Relaxed structures: Sn5S4Se6

The amount of P in Sn5S4Se6 was varied, by putting it in place of one S atom (site 2 of 2) in cells of 45 and 15 atoms. In each cell the atoms and the lattice relaxed.

P substituting for S (site 2 of 2) in Sn5S4Se6 (P-3m1), 8.33% P, spin-polarized, relaxed in PBE+D3(BJ) (VASP):
{"group": "P31m", "cell": {"a": 6.569, "c": 28.838}, "sites": [["P", "1a", 0, 0, 0.5553], ["S", "1a", 0, 0, 0.7427], ["S", "2b", "1/3", "2/3", 0.5536], ["S", "2b", "1/3", "2/3", 0.742], ["S", "3c", 0, 0.3334, 0.2553], ["S", "3c", 0, 0.3394, 0.4543], ["Se", "1a", 0, 0, 0.1598], ["Se", "1a", 0, 0, 0.361], ["Se", "1a", 0, 0, 0.9498], ["Se", "2b", "1/3", "2/3", 0.1598], ["Se", "2b", "1/3", "2/3", 0.361], ["Se", "2b", "1/3", "2/3", 0.9499], ["Se", "3c", 0, 0.3301, 0.6362], ["Se", "3c", 0, 0.3332, 0.0482], ["Se", "3c", 0, 0.3336, 0.8382], ["Sn", "3c", 0, 0.6665, 0.894], ["Sn", "3c", 0, 0.6666, 0.1042], ["Sn", "3c", 0, 0.667, 0.3056], ["Sn", "3c", 0, 0.6673, 0.505], ["Sn", "3c", 0, 0.6685, 0.692]]}

P substituting for S (site 2 of 2) in Sn5S4Se6 (P-3m1), 25% P, relaxed in PBE+D3(BJ) (VASP):
15
Lattice="3.8476 0.0192 0.0369 -1.9072 3.3031 -0.0005 0.2687 0.1508 28.2995" pbc="T T T"
Se 1.84 1.07 1.485
Sn 1.838 3.271 3.093
Se -0.107 2.148 4.669
S 1.81 1.056 7.369
Sn 1.885 3.301 8.773
Se -0.09 2.162 10.794
P 2.304 1.342 12.321
Sn 0.244 0.153 13.917
S 0.357 2.421 15.334
Se 2.204 1.288 18.061
Sn 0.258 0.165 19.624
S 0.251 2.362 21.07
Se 2.154 1.251 23.801
Sn 2.154 3.452 25.404
Se 0.212 2.331 26.977
